CsRb2MgBr5 (Immm)

The starting structure is a calculated one from the Alexandria database (agm005175832).

Our DFT code relaxed the cell in r2SCAN, with our DFT code's soft PAW datasets, plane waves to 500 eV, Gaussian smearing of 0.02 eV. That geometry also served for the hybrid HSE06 (our DFT code). A copy was also relaxed with PBEsol (our DFT code).

Computing times, on virtual CPUs of a shared AMD EPYC server
Method | k-points | One run
r2SCAN (our DFT code) | 5×5×5 | 59 s on 1 CPU
PBEsol (our DFT code) | 5×5×5 | 39 s on 1 CPU
r2SCAN+D3(BJ) (our DFT code) | 5×5×5 | 35 s on 1 CPU
mBEEF (VASP) | 5×5×5 | not given
HSE06 (our DFT code) | 3×3×3 | 53 s on 1 CPU
DD-r2SCANH+SOC (our DFT code) | 3×3×3 | 2 min on 6 CPUs
HSE06+BSE (VASP) | 5×5×5 | not given
One run is the wall time to compute the 9-atom cell from scratch, at fixed geometry with those k-points, plus any analysis of its bands, orbitals and charges, which differs between methods. One run of DD-r2SCANH+SOC (our DFT code) leaves out the run for its permittivity. The time of a method with +BSE in its name includes its semilocal bands and screening, but not the run whose gap it borrows.

The formation energy's elemental references include the Br2 molecule.

The crystal is orthorhombic (Immm). Its primitive cell in JSON:
{"lattice_angstrom": [[0.0, 0.0, -5.2818], [0.0, -7.9403, 0.0], [-8.0113, 3.9702, 2.6409]], "species": ["Mg", "Br", "Br", "Br", "Br", "Br", "Rb", "Rb", "Cs"], "fractional": [[0.5, 0.5, 0.0], [0.0, 0.5, 0.0], [0.6211, 0.8602, 0.2423], [0.3789, 0.1398, 0.7577], [0.6211, 0.3821, 0.2423], [0.3789, 0.6179, 0.7577], [0.2091, 0.7091, 0.4182], [0.7909, 0.2909, 0.5818], [0.0, 0.0, 0.0]]}

Property | r2SCAN | HSE06 | PBEsol
Band gap (eV) | 4.49 | 4.97 | 3.78
Formation energy (eV/atom) | −2.026 | n/a | −1.816
Volume per atom (Å³) | 37.33 | n/a | 36.05
Mean static permittivity | 6.5 | n/a | 7.5
Bulk modulus (GPa) | n/a | n/a | 16
Harmonic-mean electron mass (m_e) | 0.374 | n/a | 0.346

In r2SCAN the gap is nearly direct; the valence edge is mainly Br p. The hybrid DD-r2SCANH+SOC in our DFT code disagrees on the band gap, giving 6.78 eV. Excitons were added by the Bethe-Salpeter equation (HSE06+BSE, in VASP), on PBEsol bands moved rigidly to the gap of HSE06. In tests, such excitons' binding energies lay up to 35% above those of published calculations. The ions are held still. In a polar crystal their screening weakens the real binding, at times severalfold if it is well under 1 eV. The equation's k-mesh and limited bands can put its refractive index 5% off, or 10% near the absorption edge. HSE06's gap is often 1 to 3 eV too narrow in a wide-gap crystal, and about 1 eV in a thin film, which puts the excitons too low by as much, and an index up to 15% too high. In HSE06+BSE, the lowest direct exciton's binding energy is 0.68 eV and the mean refractive index at 589 nm is 1.82. The binding energy counts from the smallest direct gap, and that exciton is dark or weak.

At 0 K, r2SCAN finds no imaginary vibration at the zone centre.